Crystal record: HfTa3Nb3C7 (R3m)

The starting structure is that of TaC (Fm-3m), with 3/7 of the Ta replaced by Nb and 1/7 of the Ta replaced by Hf in one ordered arrangement.

How was it computed?
Structure relaxed by r2SCAN in the program VASP. Relaxed separately: PBEsol (VASP) and the machine-learned potential SevenNet-0.

Computing times, on virtual CPUs of a shared Intel Xeon server
Method | k-points | One run
r2SCAN (VASP) | 11×11×11 | 7.1 min on 16 CPUs
PBEsol (VASP) | 11×11×11 | 4.1 min on 16 CPUs
SevenNet-0 | n/a | under 1 s on 1 CPU
One run is the wall time to compute the 14-atom cell from scratch, at fixed geometry with those k-points, plus any analysis of its bands, orbitals and charges, which differs between methods.

The formation energy's elemental references include diamond-cubic C. The density of states is a broadened average over interpolated bands, and can be 20% or more from the value at the Fermi level itself. The k-mesh alone can make changes of about 3% in the density of states, so its trend here is hardly resolved.

What does the calculation predict?
Formation energy (eV/atom): r2SCAN gives −0.793, PBEsol gives −0.722, SevenNet-0 gives −0.660
Volume per atom (Å³): r2SCAN gives 11.36, PBEsol gives 11.14, SevenNet-0 gives 11.51
Bulk modulus (GPa): SevenNet-0 gives 295
Density of states within 0.4 eV of E_F (states/eV per atom): r2SCAN gives 0.30, PBEsol gives 0.31

It has no band gap in r2SCAN, and the states at the Fermi level are mainly Nb d and Ta d.

What is known of its stability?
At 0 K, SevenNet-0 finds no imaginary vibration in a supercell of 56 atoms.

Where are the atoms?
data_HfTa3Nb3C7
_symmetry_space_group_name_H-M 'R3m'
_symmetry_Int_Tables_number 160
_cell_length_a 3.179
_cell_length_b 3.179
_cell_length_c 54.5
_cell_angle_alpha 90
_cell_angle_beta 90
_cell_angle_gamma 120
loop_
_atom_site_label
_atom_site_fract_x
_atom_site_fract_y
_atom_site_fract_z
C1 0 0 0.358
C2 0 0 0.0715
C3 0 0 0.7849
C4 0 0 0.4995
C5 0 0 0.213
C6 0 0 0.9295
C7 0 0 0.6437
Nb1 0 0 0
Nb2 0 0 0.1428
Nb3 0 0 0.2869
Hf1 0 0 0.5715
Ta1 0 0 0.7146
Ta2 0 0 0.4283
Ta3 0 0 0.8558